Orthorhombic MnGe4 from first principles

MnGe4 was built from MnSn4 (I4/mmm) by replacing Sn by Ge.

How was it computed?
The geometry is from PBEsol (VASP, 500 eV cutoff) under symmetry constraints. Single-point runs followed with MVS (VASP). Values from the machine-learned potential MACE-MPA-0 follow a separate relaxation.

Computing times, on virtual CPUs of a shared Intel Xeon server
Method | k-points | One run
PBEsol (VASP) | 5×5×5 | not given
MVS (VASP) | 5×5×5 | not given
r2SCAN (VASP) | 5×5×5 | not given
MACE-MPA-0 | n/a | under 1 s on 1 CPU
PBEsol+DMFT (w2dynamics) | 10×10×10 | 6.5 min on 8 CPUs
One run is the wall time to compute the 10-atom cell from scratch, at fixed geometry with those k-points, plus any analysis of its bands, orbitals and charges, which differs between methods. DMFT's k-points and times are for primitive cells, which can have fewer atoms, and one run covers its bands and all the iterations of its loop.

To within 0.02 Å, the relaxed crystal has the higher symmetry I4/mmm. In a test of crystals so near a higher symmetry, about one in twenty had stopped over 1 meV per atom short of its minimum. The formation energy's elemental references include antiferromagnetic fcc Mn. MVS is the meta-GGA “made very simple”, a forerunner of SCAN. The density of states is a broadened average over interpolated bands, and can be 20% or more from the value at the Fermi level itself. Bulk MnGe4 was computed with one antiparallel order, which can lower its symmetry. At its relaxed geometry under PBEsol, the parallel order ends about 20 meV per magnetic atom higher, and no other order was tried.

Where are the atoms?
The crystal is orthorhombic (Fmmm). Its 10-atom cell in fractional coordinates:
a, b, c = 5.565, 5.569, 6.068 Å; α, β, γ = 90°, 117.29°, 90°
Mn 0 0 0
Mn 0.5 0.5 0
Ge 0.3822 0.75 0.2643
Ge 0.6178 0.25 0.7357
Ge 0.3822 0.25 0.2643
Ge 0.6178 0.75 0.7357
Ge 0.8822 0.25 0.2643
Ge 0.1178 0.75 0.7357
Ge 0.8822 0.75 0.2643
Ge 0.1178 0.25 0.7357

What does the calculation predict?
Method | Formation energy (eV/atom) | Volume per atom (Å³) | Bulk modulus (GPa) | Density of states within 0.4 eV of E_F (states/eV per atom)
PBEsol | 0.015 | 16.71 | n/a | 0.57
MACE-MPA-0 | 0.052 | 17.42 | 72 | n/a
MVS | n/a | n/a | n/a | 0.40

It has no band gap in PBEsol, and the states at the Fermi level are mainly Mn d. Dynamical mean-field theory (PBEsol+DMFT in w2dynamics; U = 6 eV and J = 0.76 eV on Mn d) describes the paramagnet at 600 K. Such results depend on U and J. The paramagnet is a metal whose quasiparticles are damped, so its mass enhancement is rough. It has a mass enhancement of 2.2 and unscreened d moments of up to 1.1 μB.

What is known of its stability?
At 0 K, MACE-MPA-0 finds no imaginary vibration in a supercell of 80 atoms.